Relaxed structures: LiNa2SbI6

In LiNa2SbI6, every Li atom was replaced by K or Cu. Each began in the structure of LiNa2SbI6, and the atoms and the lattice relaxed within its symmetry.

LiNa2SbI6 (P4/m), unstable to distortion according to a learned potential, relaxed in PBEsol (GPAW):
{"group": "P4/m", "cell": {"a": 8.005, "c": 5.809}, "sites": [["I", "1a", 0, 0, 0], ["I", "1c", 0.5, 0.5, 0], ["I", "4k", 0.1697, 0.3296, 0.5], ["Li", "1b", 0, 0, 0.5], ["Na", "2e", 0, 0.5, 0], ["Sb", "1d", 0.5, 0.5, 0.5]]}

KNa2SbI6 (P4/m), unstable to distortion according to a learned potential, relaxed in PBEsol (GPAW):
{"group": "P4/m", "cell": {"a": 8.51, "c": 6.075}, "sites": [["I", "1a", 0, 0, 0], ["I", "1c", 0.5, 0.5, 0], ["I", "4k", 0.1776, 0.3662, 0.5], ["K", "1b", 0, 0, 0.5], ["Na", "2e", 0, 0.5, 0], ["Sb", "1d", 0.5, 0.5, 0.5]]}

CuNa2SbI6 (P4/m), unstable to distortion according to a learned potential, relaxed in PBEsol (GPAW):
{"group": "P4/m", "cell": {"a": 7.812, "c": 5.802}, "sites": [["Cu", "1b", 0, 0, 0.5], ["I", "1a", 0, 0, 0], ["I", "1c", 0.5, 0.5, 0], ["I", "4k", 0.1648, 0.3132, 0.5], ["Na", "2e", 0, 0.5, 0], ["Sb", "1d", 0.5, 0.5, 0.5]]}
